Relaxed structures: Cu

Films of Cu with (001) faces were cut to different thicknesses. Each has the bulk's composition, and bare surfaces. The in-plane lattice was held at the bulk's, and all atoms relaxed.

The (001) surface of Cu (Fm-3m), 5.5 Å film, relaxed in PBE (VASP):
3
Lattice="2.5702 0 0 0 2.5702 0 0 0 16.6356" pbc="T T F"
Cu 1.285 1.285 6.546
Cu 0 0 8.318
Cu 1.285 1.285 10.09

The (001) surface of Cu (Fm-3m), 7.3 Å film, relaxed in PBE (VASP):
4
Lattice="2.5702 0 0 0 2.5702 0 0 0 18.4534" pbc="T T F"
Cu 1.285 1.285 6.539
Cu 0 0 8.308
Cu 1.285 1.285 10.145
Cu 0 0 11.914

The (001) surface of Cu (Fm-3m), 9.1 Å film, relaxed in PBE (VASP):
5
Lattice="2.5702 0 0 0 2.5702 0 0 0 20.2711" pbc="T T F"
Cu 1.285 1.285 6.544
Cu 0 0 8.304
Cu 1.285 1.285 10.136
Cu 0 0 11.967
Cu 1.285 1.285 13.727

The (001) surface of Cu (Fm-3m), 10.9 Å film, relaxed in PBE (VASP):
6
Lattice="2.5702 0 0 0 2.5702 0 0 0 22.0889" pbc="T T F"
Cu 1.285 1.285 6.529
Cu 0 0 8.298
Cu 1.285 1.285 10.13
Cu 0 0 11.959
Cu 1.285 1.285 13.79
Cu 0 0 15.559
